Relaxed structures: In3AlAs2Sb2

In In3AlAs2Sb2, every Al atom was replaced by B or Ga. Each began in the structure of In3AlAs2Sb2, and the atoms and the lattice relaxed within its symmetry.

In3AlAs2Sb2 (Pmm2), relaxed in N12 (VASP):
{"group": "Pmm2", "cell": {"a": 4.366, "b": 4.39, "c": 12.401}, "sites": [["Al", "1d", 0.5, 0.5, 0.7322], ["As", "1b", 0, 0.5, 0.6305], ["As", "1c", 0.5, 0, 0.3881], ["In", "1a", 0, 0, 0.509], ["In", "1a", 0, 0, 0.9915], ["In", "1d", 0.5, 0.5, 0.2679], ["Sb", "1b", 0, 0.5, 0.1289], ["Sb", "1c", 0.5, 0, 0.8519]]}

In3GaAs2Sb2 (Pmm2), relaxed in PBEsol (VASP):
{"group": "Pmm2", "cell": {"a": 4.376, "b": 4.391, "c": 12.429}, "sites": [["As", "1b", 0, 0.5, 0.6288], ["As", "1c", 0.5, 0, 0.3875], ["Ga", "1d", 0.5, 0.5, 0.7334], ["In", "1a", 0, 0, 0.5082], ["In", "1a", 0, 0, 0.992], ["In", "1d", 0.5, 0.5, 0.2676], ["Sb", "1b", 0, 0.5, 0.1291], ["Sb", "1c", 0.5, 0, 0.8533]]}

In3GaAs2Sb2 (Pmm2), relaxed in N12 (VASP):
{"group": "Pmm2", "cell": {"a": 4.375, "b": 4.389, "c": 12.436}, "sites": [["As", "1b", 0, 0.5, 0.6284], ["As", "1c", 0.5, 0, 0.3876], ["Ga", "1d", 0.5, 0.5, 0.7333], ["In", "1a", 0, 0, 0.508], ["In", "1a", 0, 0, 0.9922], ["In", "1d", 0.5, 0.5, 0.2678], ["Sb", "1b", 0, 0.5, 0.1293], ["Sb", "1c", 0.5, 0, 0.8534]]}

In3GaAs2Sb2 (Pmm2), relaxed in LDA (SIESTA):
{"group": "Pmm2", "cell": {"a": 4.358, "b": 4.371, "c": 12.361}, "sites": [["As", "1b", 0, 0.5, 0.6288], ["As", "1c", 0.5, 0, 0.3872], ["Ga", "1d", 0.5, 0.5, 0.7339], ["In", "1a", 0, 0, 0.508], ["In", "1a", 0, 0, 0.9922], ["In", "1d", 0.5, 0.5, 0.267], ["Sb", "1b", 0, 0.5, 0.129], ["Sb", "1c", 0.5, 0, 0.854]]}
